Relaxed structures: Ti3MoCu2

Superlattices of Ti3MoCu2 and Ti3NbCu2 were built with (100) interfaces. Each has n planes of Mo and then n of Nb, and n was varied. Each stands free: its atoms and lattice relaxed, so the two kinds of layer share one in-plane lattice. The two pure crystals are given unstrained, in the same structure.

Ti6NbMoCu4 (Pmmm), 1 + 1 superlattice, relaxed in r2SCAN:
{"group": "Pmmm", "cell": {"a": 3.139, "b": 6.427, "c": 8.962}, "sites": [["Cu", "2s", 0.5, 0, 0.1535], ["Cu", "2t", 0.5, 0.5, 0.1598], ["Mo", "1d", 0.5, 0, 0.5], ["Nb", "1h", 0.5, 0.5, 0.5], ["Ti", "2m", 0, 0.2528, 0], ["Ti", "4u", 0, 0.2401, 0.3307]]}

Ti6NbMoCu4 (Pmmm), 2 + 2 superlattice, spin-polarized, relaxed in PBEsol:
{"group": "Pmmm", "cell": {"a": 3.126, "b": 8.927, "c": 12.654}, "sites": [["Cu", "4v", 0.5, 0.1565, 0.1315], ["Cu", "4v", 0.5, 0.1627, 0.378], ["Mo", "2t", 0.5, 0.5, 0.3758], ["Nb", "2t", 0.5, 0.5, 0.1249], ["Ti", "1a", 0, 0, 0], ["Ti", "1c", 0, 0, 0.5], ["Ti", "2m", 0, 0.3201, 0], ["Ti", "2n", 0, 0.3363, 0.5], ["Ti", "2q", 0, 0, 0.2552], ["Ti", "4u", 0, 0.3324, 0.2554]]}

Ti6NbMoCu4 (Pmmm), 2 + 2 superlattice, spin-polarized, relaxed in r2SCAN (doubtful):
{"group": "Pmmm", "cell": {"a": 3.107, "b": 9.593, "c": 12.225}, "sites": [["Cu", "4v", 0.5, 0.1597, 0.146], ["Cu", "4v", 0.5, 0.1813, 0.3769], ["Mo", "2t", 0.5, 0.5, 0.3704], ["Nb", "2t", 0.5, 0.5, 0.1063], ["Ti", "1a", 0, 0, 0], ["Ti", "1c", 0, 0, 0.5], ["Ti", "2m", 0, 0.2802, 0], ["Ti", "2n", 0, 0.3413, 0.5], ["Ti", "2q", 0, 0, 0.2659], ["Ti", "4u", 0, 0.3357, 0.2508]]}
